Relaxed structures: MgAl2GeN4

In MgAl2GeN4, one N atom in 16 (next to 1 Al, 1 Ge and 2 Mg) was replaced by O, S or As. All runs used one cell of 32 atoms, in which the atoms and the lattice relaxed.

MgAl2GeN4 (Pm), relaxed in PBEsol:
{"group": "Pm", "cell": {"a": 5.075, "b": 3.135, "c": 5.587, "beta": 90.02}, "sites": [["Al", "1a", 0.9939, 0, 0.0033], ["Al", "1b", 0.0051, 0.5, 0.4951], ["Ge", "1a", 0.5023, 0, 0.6765], ["Mg", "1b", 0.4992, 0.5, 0.1628], ["N", "1a", 0.1269, 0, 0.6667], ["N", "1a", 0.6284, 0, 0.9751], ["N", "1b", 0.0913, 0.5, 0.1708], ["N", "1b", 0.6256, 0.5, 0.5162]]}

MgAl2GeN4 (Pm), relaxed in r2SCAN+D3(BJ)-ATM:
{"group": "Pm", "cell": {"a": 5.057, "b": 3.124, "c": 5.559, "beta": 90.03}, "sites": [["Al", "1a", 0.9936, 0, 0.0036], ["Al", "1b", 0.0049, 0.5, 0.4949], ["Ge", "1a", 0.5022, 0, 0.6765], ["Mg", "1b", 0.4993, 0.5, 0.1628], ["N", "1a", 0.1269, 0, 0.6664], ["N", "1a", 0.6285, 0, 0.9753], ["N", "1b", 0.0916, 0.5, 0.1706], ["N", "1b", 0.6258, 0.5, 0.5166]]}

MgAl2GeN4 (Pm), relaxed in r2SCANh:
{"group": "Pm", "cell": {"a": 5.055, "b": 3.124, "c": 5.561, "beta": 90.03}, "sites": [["Al", "1a", 0.9934, 0, 0.0036], ["Al", "1b", 0.0049, 0.5, 0.4949], ["Ge", "1a", 0.5023, 0, 0.6764], ["Mg", "1b", 0.4996, 0.5, 0.1627], ["N", "1a", 0.1276, 0, 0.6663], ["N", "1a", 0.6283, 0, 0.9747], ["N", "1b", 0.0912, 0.5, 0.1707], ["N", "1b", 0.6255, 0.5, 0.5173]]}

MgAl2GeN4 (Pm), relaxed in HSE06:
{"group": "Pm", "cell": {"a": 5.059, "b": 3.128, "c": 5.571, "beta": 90.02}, "sites": [["Al", "1a", 0.9934, 0, 0.0036], ["Al", "1b", 0.0049, 0.5, 0.495], ["Ge", "1a", 0.5026, 0, 0.6763], ["Mg", "1b", 0.4997, 0.5, 0.1627], ["N", "1a", 0.1277, 0, 0.6663], ["N", "1a", 0.6282, 0, 0.9747], ["N", "1b", 0.0911, 0.5, 0.1708], ["N", "1b", 0.6252, 0.5, 0.5173]]}

O substituting for N (next to 1 Al, 1 Ge and 2 Mg) in MgAl2GeN4 (Pm), 1 in 16, relaxed in r2SCAN:
32
Lattice="-5.0567 0 5.5251 5.0812 0 5.5477 5.0689 6.3692 0.0113" pbc="T T T"
N 0.638 0 1.832
Ge 2.557 3.203 1.815
N 3.192 1.626 2.666
N 3.171 4.799 2.675
Al 0.013 1.594 2.782
Al 5.082 4.775 2.793
Mg -2.511 1.594 4.626
N 0.446 1.588 4.602
Mg 2.537 1.613 4.638
N 0.493 4.788 4.607
Mg 2.558 4.775 4.637
N 5.515 4.781 4.613
Mg 7.606 4.757 4.649
Al 0.041 0 5.512
Al 5.022 0 5.511
Al -0.02 3.194 5.517
Al 5.049 3.175 5.528
N 3.168 0 5.644
O -1.835 0 5.66
N -1.875 3.17 5.657
N 3.194 3.199 5.668
Ge 2.569 0 7.336
Ge -2.506 0 7.443
N 0.635 0 7.376
N 0.654 3.187 7.388
Ge 2.569 3.166 7.351
N 5.722 3.183 7.399
N 3.184 1.57 8.212
N 3.204 4.743 8.202
Al 0.048 1.601 8.33
Al 5.117 4.769 8.341
N 0.505 1.581 10.143

O substituting for N (next to 1 Al, 1 Ge and 2 Mg) in MgAl2GeN4 (Pm), 1 in 16, relaxed in PBEsol:
32
Lattice="-5.0653 0 5.5457 5.0859 0 5.5646 5.0756 6.3713 0.0094" pbc="T T T"
N 0.634 0 1.838
Ge 2.559 3.2 1.819
N 3.193 1.616 2.676
N 3.171 4.795 2.686
Al 0.011 1.595 2.793
Al 5.087 4.776 2.803
Mg -2.518 1.594 4.64
N 0.449 1.592 4.617
N 0.49 4.791 4.623
Mg 2.558 4.778 4.65
N 5.525 4.78 4.626
Mg 2.54 1.615 4.653
Mg 7.616 4.757 4.662
Al 0.047 0 5.53
Al 5.025 0 5.532
Al -0.019 3.195 5.538
Al 5.057 3.176 5.547
O -1.834 0 5.672
N 3.167 0 5.664
N -1.879 3.168 5.678
N 3.196 3.204 5.687
N 0.634 0 7.401
Ge 2.57 0 7.363
N 0.649 3.189 7.412
Ge 2.569 3.172 7.374
N 5.725 3.183 7.421
Ge -2.515 0 7.456
N 3.181 1.577 8.241
N 3.204 4.756 8.231
Al 0.047 1.6 8.358
Al 5.123 4.771 8.368
N 0.501 1.58 10.178

O substituting for N (next to 1 Al, 1 Ge and 2 Mg) in MgAl2GeN4 (Pm), 1 in 16, relaxed in r2SCAN+D3(BJ)-ATM:
32
Lattice="-5.0418 0 5.5114 5.067 0 5.5345 5.0544 6.359 0.0115" pbc="T T T"
N 0.637 0 1.826
Ge 2.55 3.202 1.81
N 3.182 1.631 2.66
N 3.161 4.795 2.67
Al 0.014 1.591 2.774
Al 5.068 4.768 2.785
Mg -2.501 1.591 4.616
N 0.444 1.585 4.591
Mg 2.529 1.609 4.624
Mg 7.583 4.75 4.636
N 0.495 4.781 4.596
Mg 2.553 4.768 4.628
N 5.498 4.774 4.602
Al 0.041 0 5.501
Al 5.009 0 5.498
Al -0.018 3.19 5.503
Al 5.036 3.169 5.515
N 3.158 0 5.627
N -1.87 3.167 5.64
O -1.832 0 5.653
N 3.184 3.192 5.652
Ge 2.56 0 7.317
Ge 2.562 3.157 7.333
Ge -2.497 0 7.433
N 0.632 0 7.359
N 0.651 3.181 7.369
N 5.705 3.178 7.381
N 3.174 1.564 8.192
N 3.195 4.728 8.183
Al 0.048 1.599 8.31
Al 5.103 4.76 8.321
N 0.507 1.578 10.119

O substituting for N (next to 1 Al, 1 Ge and 2 Mg) in MgAl2GeN4 (Pm), 1 in 16, relaxed in HSE06:
32
Lattice="-5.0419 0 5.5224 5.0633 0 5.5421 5.0526 6.3696 0.0099" pbc="T T T"
N 0.654 0 1.826
Ge 2.548 3.204 1.814
N 3.171 1.611 2.654
N 3.156 4.8 2.671
Al 0.012 1.595 2.778
Al 5.065 4.775 2.788
Mg -2.499 1.594 4.623
N 0.441 1.586 4.599
Mg 2.533 1.609 4.633
N 0.49 4.788 4.601
Mg 2.554 4.775 4.633
N 5.493 4.783 4.609
Mg 7.585 4.761 4.643
Al 0.042 0 5.511
Al 5.007 0 5.503
Al -0.02 3.194 5.511
Al 5.032 3.175 5.521
N 3.157 0 5.647
O -1.839 0 5.684
N -1.873 3.172 5.653
N 3.179 3.198 5.663
Ge 2.557 0 7.336
Ge 2.559 3.166 7.346
Ge -2.5 0 7.443
N 0.635 0 7.369
N 0.65 3.186 7.38
N 5.703 3.184 7.39
N 3.167 1.57 8.203
N 3.182 4.758 8.186
Al 0.043 1.598 8.322
Al 5.095 4.771 8.332
N 0.501 1.582 10.133

S substituting for N (next to 1 Al, 1 Ge and 2 Mg) in MgAl2GeN4 (Pm), 1 in 16, spin-polarized, relaxed in r2SCAN:
32
Lattice="-5.1508 0 5.5933 5.1729 0 5.6138 5.1618 6.3751 0.0102" pbc="T T T"
Ge 2.603 3.207 1.779
N 0.53 0 1.89
N 3.302 1.776 2.732
N 3.23 4.779 2.691
Al -0.005 1.61 2.827
Al 5.157 4.765 2.837
N 0.535 1.621 4.635
Mg -2.704 1.809 4.565
Mg 2.458 4.567 4.575
N 0.435 4.776 4.632
N 5.697 4.754 4.645
Mg 2.649 1.584 4.68
Mg 7.81 4.791 4.69
Al 0.277 0 5.56
Al 5.128 0 5.588
Al -0.037 3.185 5.574
Al 5.125 3.19 5.584
N -1.891 3.211 5.712
N 3.271 3.164 5.722
S -1.968 0 5.807
N 3.244 0 5.76
Ge 2.614 3.168 7.383
N 0.72 0 7.481
Ge 2.646 0 7.452
N 0.692 3.197 7.451
N 5.854 3.178 7.461
Ge -2.711 0 7.923
N 3.241 1.596 8.295
N 3.313 4.599 8.336
Al 0.04 1.62 8.4
Al 5.201 4.755 8.41
N 0.446 1.599 10.235

S substituting for N (next to 1 Al, 1 Ge and 2 Mg) in MgAl2GeN4 (Pm), 1 in 16, spin-polarized, relaxed in PBEsol:
32
Lattice="-5.1512 0 5.6044 5.1732 0 5.6247 5.1622 6.388 0.0102" pbc="T T T"
Ge 2.602 3.213 1.786
N 0.526 0 1.892
N 3.294 1.774 2.744
N 3.229 4.787 2.698
Al -0.004 1.616 2.832
Al 5.158 4.772 2.842
N 0.541 1.626 4.641
Mg -2.707 1.811 4.571
Mg 2.455 4.577 4.582
N 0.43 4.786 4.642
Mg 2.654 1.595 4.695
N 5.703 4.762 4.651
Mg 7.816 4.793 4.705
Al 0.294 0 5.568
Al 5.128 0 5.6
Al -0.034 3.188 5.586
Al 5.128 3.2 5.596
N -1.89 3.209 5.726
N 3.272 3.179 5.736
S -1.959 0 5.81
N 3.236 0 5.768
Ge 2.613 3.175 7.401
N 0.717 0 7.496
Ge 2.647 0 7.471
N 0.689 3.201 7.464
N 5.851 3.187 7.475
Ge -2.707 0 7.924
N 3.24 1.601 8.313
Al 0.037 1.621 8.415
N 3.305 4.614 8.359
Al 5.199 4.767 8.425
N 0.441 1.602 10.256

S substituting for N (next to 1 Al, 1 Ge and 2 Mg) in MgAl2GeN4 (Pm), 1 in 16, spin-polarized, relaxed in r2SCAN+D3(BJ)-ATM:
32
Lattice="-5.1373 0 5.5796 5.1583 0 5.599 5.1478 6.3579 0.0097" pbc="T T T"
Ge 2.595 3.199 1.774
N 0.528 0 1.883
N 3.292 1.77 2.723
N 3.22 4.765 2.686
Al -0.005 1.606 2.82
Al 5.143 4.752 2.83
N 0.535 1.618 4.623
Mg -2.697 1.804 4.553
Mg 2.45 4.554 4.563
N 5.682 4.74 4.633
N 0.434 4.764 4.62
Mg 2.642 1.578 4.666
Mg 7.789 4.78 4.676
Al 0.277 0 5.546
Al 5.114 0 5.575
Al -0.037 3.176 5.559
Al 5.111 3.182 5.569
N 3.234 0 5.746
N -1.886 3.203 5.696
N 3.262 3.155 5.706
S -1.963 0 5.792
Ge 2.638 0 7.435
N 0.688 3.188 7.432
Ge 2.605 3.159 7.364
N 5.836 3.17 7.442
N 0.715 0 7.463
Ge -2.705 0 7.906
N 3.231 1.593 8.275
N 3.303 4.587 8.312
Al 0.039 1.615 8.378
Al 5.186 4.743 8.388
N 0.444 1.594 10.209

S substituting for N (next to 1 Al, 1 Ge and 2 Mg) in MgAl2GeN4 (Pm), 1 in 16, spin-polarized, relaxed in r2SCANh:
32
Lattice="-5.136 0 5.5827 5.1555 0 5.6007 5.1458 6.3577 0.009" pbc="T T T"
Ge 2.594 3.2 1.775
N 0.533 0 1.886
N 3.288 1.771 2.719
N 3.217 4.766 2.684
Al -0.005 1.606 2.821
Al 5.141 4.752 2.83
N 0.532 1.617 4.625
Mg -2.696 1.805 4.556
Mg 2.449 4.553 4.565
N 5.678 4.741 4.634
N 0.431 4.763 4.622
Mg 2.643 1.577 4.667
Mg 7.788 4.781 4.676
Al 0.277 0 5.549
Al 5.111 0 5.577
Al -0.039 3.176 5.562
Al 5.107 3.182 5.571
N -1.888 3.204 5.702
N 3.258 3.154 5.711
S -1.964 0 5.796
N 3.232 0 5.752
Ge 2.636 0 7.438
N 0.69 3.187 7.436
Ge 2.603 3.158 7.367
N 5.836 3.17 7.445
N 0.717 0 7.466
Ge -2.705 0 7.909
N 3.227 1.592 8.275
N 3.298 4.587 8.311
Al 0.036 1.616 8.382
Al 5.182 4.742 8.391
N 0.441 1.594 10.213

S substituting for N (next to 1 Al, 1 Ge and 2 Mg) in MgAl2GeN4 (Pm), 1 in 16, spin-polarized, relaxed in HSE06:
32
Lattice="-5.1386 0 5.592 5.1577 0 5.6096 5.1481 6.3657 0.0088" pbc="T T T"
Ge 2.596 3.204 1.779
N 0.533 0 1.889
N 3.287 1.771 2.725
N 3.217 4.772 2.687
Al -0.005 1.608 2.826
Al 5.143 4.757 2.835
N 0.532 1.62 4.632
Mg -2.698 1.807 4.563
Mg 2.45 4.558 4.572
N 5.68 4.746 4.641
N 0.43 4.769 4.628
Mg 2.645 1.581 4.676
Mg 7.793 4.785 4.685
Al 0.283 0 5.557
Al 5.112 0 5.585
Al -0.04 3.179 5.571
Al 5.109 3.186 5.58
N -1.889 3.206 5.713
N 3.259 3.16 5.721
S -1.963 0 5.807
N 3.231 0 5.76
N 0.691 3.191 7.448
Ge 2.605 3.162 7.38
N 0.719 0 7.478
Ge 2.638 0 7.45
N 5.839 3.175 7.457
Ge -2.705 0 7.919
N 3.226 1.593 8.288
N 3.297 4.595 8.326
Al 0.035 1.618 8.395
Al 5.183 4.748 8.403
N 0.44 1.596 10.229

As substituting for N (next to 1 Al, 1 Ge and 2 Mg) in MgAl2GeN4 (Pm), 1 in 16, relaxed in r2SCAN:
32
Lattice="-5.1664 0 5.6542 5.16 0 5.6483 5.1632 6.3362 -0.0029" pbc="T T T"
Ge 2.581 3.142 1.8
N 0.571 0 1.983
N 3.249 4.679 2.725
N 3.211 1.598 2.755
Al 0.019 1.617 2.906
Al 5.182 4.719 2.903
Mg 2.325 4.402 4.55
N 0.642 1.638 4.684
N 5.476 1.617 4.665
N 0.313 4.719 4.668
N 5.805 4.698 4.682
Mg 2.733 1.563 4.766
Mg 7.896 4.773 4.763
As -1.964 0 5.544
Al 0.345 0 5.611
Al -0.068 3.122 5.646
Al 5.095 3.214 5.643
Al 5.14 0 5.656
N -1.909 3.175 5.81
N 3.254 3.161 5.807
N 3.256 0 5.884
N 0.654 3.161 7.537
Ge 2.578 3.194 7.451
N 5.817 3.176 7.534
Ge -2.688 0 7.625
N 0.732 0 7.578
Ge 2.652 0 7.578
N 3.246 1.657 8.376
N 3.208 4.738 8.406
Al -0.026 1.574 8.472
Al 5.137 4.762 8.469
Mg 2.322 1.934 10.202

As substituting for N (next to 1 Al, 1 Ge and 2 Mg) in MgAl2GeN4 (Pm), 1 in 16, relaxed in PBEsol:
32
Lattice="-5.1694 0 5.6663 5.1619 0 5.6596 5.1657 6.3408 -0.0034" pbc="T T T"
Ge 2.58 3.143 1.804
N 0.566 0 1.984
N 3.249 4.679 2.738
N 3.209 1.597 2.758
Al 0.019 1.62 2.915
Al 5.185 4.721 2.912
Mg 2.312 4.397 4.558
N 0.653 1.642 4.693
N 5.466 1.619 4.674
N 0.3 4.722 4.677
N 5.819 4.699 4.69
Mg 2.747 1.563 4.773
Mg 7.913 4.778 4.769
As -1.954 0 5.536
Al 0.368 0 5.626
Al 5.146 0 5.674
Al -0.069 3.118 5.662
Al 5.097 3.223 5.658
N -1.912 3.174 5.823
N 3.254 3.167 5.82
N 3.253 0 5.904
Ge 2.576 3.198 7.467
N 5.816 3.178 7.548
Ge -2.691 0 7.627
N 0.732 0 7.595
Ge 2.655 0 7.605
N 0.65 3.163 7.552
N 3.245 1.662 8.401
N 3.205 4.744 8.421
Al -0.03 1.574 8.485
Al 5.136 4.766 8.481
Mg 2.309 1.944 10.221

As substituting for N (next to 1 Al, 1 Ge and 2 Mg) in MgAl2GeN4 (Pm), 1 in 16, relaxed in r2SCAN+D3(BJ)-ATM:
32
Lattice="-5.1527 0 5.6419 5.1447 0 5.6347 5.1487 6.3205 -0.0036" pbc="T T T"
Ge 2.573 3.134 1.796
N 0.567 0 1.978
N 3.2 1.594 2.748
N 3.239 4.666 2.72
Al 0.019 1.614 2.9
Al 5.167 4.707 2.897
Mg 2.315 4.389 4.539
N 0.645 1.635 4.673
N 5.458 1.613 4.654
N 0.309 4.708 4.657
N 5.793 4.685 4.67
Mg 7.878 4.762 4.749
Mg 2.729 1.559 4.753
As -1.958 0 5.527
Al 0.349 0 5.598
Al 5.125 0 5.645
Al -0.068 3.113 5.634
Al 5.081 3.208 5.63
N -1.905 3.166 5.796
N 3.244 3.154 5.793
N 3.244 0 5.872
Ge 2.569 3.186 7.434
N 0.649 3.152 7.52
N 5.798 3.168 7.516
Ge -2.682 0 7.605
N 0.727 0 7.562
Ge 2.643 0 7.565
N 3.235 1.654 8.359
N 3.196 4.727 8.386
Al 5.121 4.751 8.448
Al -0.028 1.57 8.452
Mg 2.311 1.932 10.177

As substituting for N (next to 1 Al, 1 Ge and 2 Mg) in MgAl2GeN4 (Pm), 1 in 16, relaxed in r2SCANh:
32
Lattice="-5.1517 0 5.6448 5.1432 0 5.6371 5.1474 6.3204 -0.0039" pbc="T T T"
Ge 2.573 3.135 1.797
N 0.57 0 1.98
N 3.198 1.594 2.746
N 3.236 4.668 2.717
Al 0.018 1.614 2.901
Al 5.166 4.707 2.897
Mg 2.316 4.39 4.541
N 0.642 1.635 4.675
N 5.456 1.613 4.655
N 0.309 4.707 4.659
N 5.789 4.686 4.671
Mg 2.729 1.56 4.755
Mg 7.876 4.761 4.752
As -1.96 0 5.536
Al 0.347 0 5.6
Al 5.122 0 5.646
Al -0.069 3.113 5.636
Al 5.078 3.207 5.632
N -1.905 3.167 5.802
N 3.242 3.154 5.798
N 3.242 0 5.876
Ge 2.569 3.186 7.438
N 0.652 3.152 7.524
N 5.8 3.168 7.52
Ge -2.682 0 7.612
N 0.73 0 7.565
Ge 2.642 0 7.566
N 3.232 1.653 8.358
N 3.193 4.727 8.387
Al -0.028 1.57 8.456
Al 5.12 4.75 8.452
Mg 2.312 1.93 10.182

As substituting for N (next to 1 Al, 1 Ge and 2 Mg) in MgAl2GeN4 (Pm), 1 in 16, relaxed in HSE06:
32
Lattice="-5.156 0 5.6532 5.1473 0 5.6453 5.1517 6.327 -0.0039" pbc="T T T"
Ge 2.575 3.137 1.8
N 0.571 0 1.983
N 3.198 1.594 2.749
N 3.237 4.672 2.722
Al 0.018 1.615 2.907
Al 5.169 4.711 2.903
Mg 2.314 4.392 4.547
N 0.645 1.637 4.682
N 5.457 1.615 4.661
N 0.305 4.712 4.665
N 5.796 4.69 4.678
Mg 2.734 1.562 4.763
Mg 7.886 4.765 4.759
As -1.957 0 5.538
Al 0.355 0 5.61
Al -0.07 3.114 5.645
Al 5.081 3.213 5.641
Al 5.126 0 5.655
N -1.908 3.168 5.811
N 3.244 3.159 5.807
N 3.243 0 5.886
Ge 2.571 3.19 7.449
N 0.653 3.156 7.535
N 5.805 3.171 7.531
Ge -2.684 0 7.622
N 0.733 0 7.577
Ge 2.647 0 7.58
N 3.233 1.655 8.371
N 3.194 4.733 8.399
Al -0.029 1.571 8.467
Al 5.123 4.756 8.463
Mg 2.31 1.935 10.197
